Relaxed structures: Ge2BiSbTe5

Biaxial strain was applied to Ge2BiSbTe5 in the (010) plane. Positive strain is tensile. Indices refer to the conventional cell of the ordered crystal (Cm). The atoms and the rest of the lattice relaxed, so that the only stress is the imposed one.

Ge2BiSbTe5 (Cm), +1% biaxial strain in the (010) plane, relaxed in PBE:
{"group": "Cm", "cell": {"a": 13.918, "b": 6.158, "c": 9.826, "beta": 133.95}, "sites": [["Bi", "2a", 0.1763, 0.5, 0.7881], ["Ge", "2a", 0.0754, 0, 0.3529], ["Ge", "2a", 0.4892, 0, 0.9739], ["Sb", "2a", 0.3178, 0, 0.2056], ["Te", "2a", 0.0076, 0, 0.0175], ["Te", "2a", 0.0998, 0.5, 0.4017], ["Te", "2a", 0.2268, 0, 0.8287], ["Te", "2a", 0.3105, 0.5, 0.2162], ["Te", "2a", 0.3966, 0, 0.6154]]}

Ge2BiSbTe5 (Cm), +2% biaxial strain in the (010) plane, relaxed in PBE:
{"group": "Cm", "cell": {"a": 14.056, "b": 6.152, "c": 9.924, "beta": 133.95}, "sites": [["Bi", "2a", 0.1741, 0.5, 0.7863], ["Ge", "2a", 0.0724, 0, 0.3499], ["Ge", "2a", 0.4904, 0, 0.9734], ["Sb", "2a", 0.3176, 0, 0.2031], ["Te", "2a", 0.0084, 0, 0.0205], ["Te", "2a", 0.0975, 0.5, 0.4025], ["Te", "2a", 0.2312, 0, 0.8332], ["Te", "2a", 0.3097, 0.5, 0.2123], ["Te", "2a", 0.3987, 0, 0.6188]]}

Ge2BiSbTe5 (Cm), +3% biaxial strain in the (010) plane, relaxed in PBE:
{"group": "Cm", "cell": {"a": 14.194, "b": 6.147, "c": 10.021, "beta": 133.95}, "sites": [["Bi", "2a", 0.1723, 0.5, 0.7852], ["Ge", "2a", 0.0693, 0, 0.3465], ["Ge", "2a", 0.4918, 0, 0.9734], ["Sb", "2a", 0.3177, 0, 0.2004], ["Te", "2a", 0.0089, 0, 0.0232], ["Te", "2a", 0.0952, 0.5, 0.4032], ["Te", "2a", 0.2351, 0, 0.837], ["Te", "2a", 0.3086, 0.5, 0.2083], ["Te", "2a", 0.4011, 0, 0.6229]]}

Ge2BiSbTe5 (Cm), +3% biaxial strain in the (010) plane, other dimensions held, relaxed in PBE:
{"group": "Cm", "cell": {"a": 14.194, "b": 6.164, "c": 10.021, "beta": 133.95}, "sites": [["Bi", "2a", 0.1729, 0.5, 0.7858], ["Ge", "2a", 0.0691, 0, 0.3462], ["Ge", "2a", 0.4915, 0, 0.9734], ["Sb", "2a", 0.3179, 0, 0.2005], ["Te", "2a", 0.0086, 0, 0.0228], ["Te", "2a", 0.0951, 0.5, 0.4029], ["Te", "2a", 0.2347, 0, 0.8368], ["Te", "2a", 0.3086, 0.5, 0.2081], ["Te", "2a", 0.4016, 0, 0.6234]]}
